Computed properties of Fe3Co2Ni (P-3m1)

Fe3Co2Ni was derived from Fe3Co2Pd (P-3m1; itself made from CoFe by substitution) by replacing Pd by Ni.

Method
We optimised the atoms and lattice with plane-wave PBEsol in GPAW, keeping the symmetry. For comparison we relaxed it with the machine-learned potential MACE-MPA-0.

Computing times, on virtual CPUs of a shared server
Method | k-points | One run
PBEsol (GPAW) | 11×11×8 | 2.5 min on 8 CPUs
MACE-MPA-0 | n/a | under 1 s on 1 CPU
One run is the wall time to compute the 6-atom cell from scratch, at fixed geometry with those k-points, plus any analysis of its bands, orbitals and charges, which differs between methods.

The density of states is a broadened average over interpolated bands, and can be 20% or more from the value at the Fermi level itself. Bulk Fe3Co2Ni was computed with parallel spins. At its relaxed geometry under PBEsol, one antiparallel start ends about 60 meV per magnetic atom higher, and no other order was tried.

Properties
Property | Method and value
Formation energy (eV/atom) | PBEsol gives 0.023, MACE-MPA-0 gives −0.013
Spin moment per atom (μB) | PBEsol gives 2.03
Volume per atom (Å³) | PBEsol gives 11.08, MACE-MPA-0 gives 11.69
Bulk modulus (GPa) | MACE-MPA-0 gives 191
Density of states at E_F (states/eV per atom) | PBEsol gives 1.22

It has no band gap in PBEsol, and the states at the Fermi level are mainly Fe d and Ni d.

Stability
At 0 K, MACE-MPA-0 finds no imaginary vibration in a supercell of 48 atoms. In PBEsol it is unstable against its elements.

Structure
The crystal is trigonal, P-3m1 (No. 164), with a = 3.972 Å, c = 4.865 Å. Its sites are Fe 1a (0, 0, 0), 2d (2/3, 1/3, 0.329); Co 2d (1/3, 2/3, 0.171); Ni 1b (0, 0, 1/2).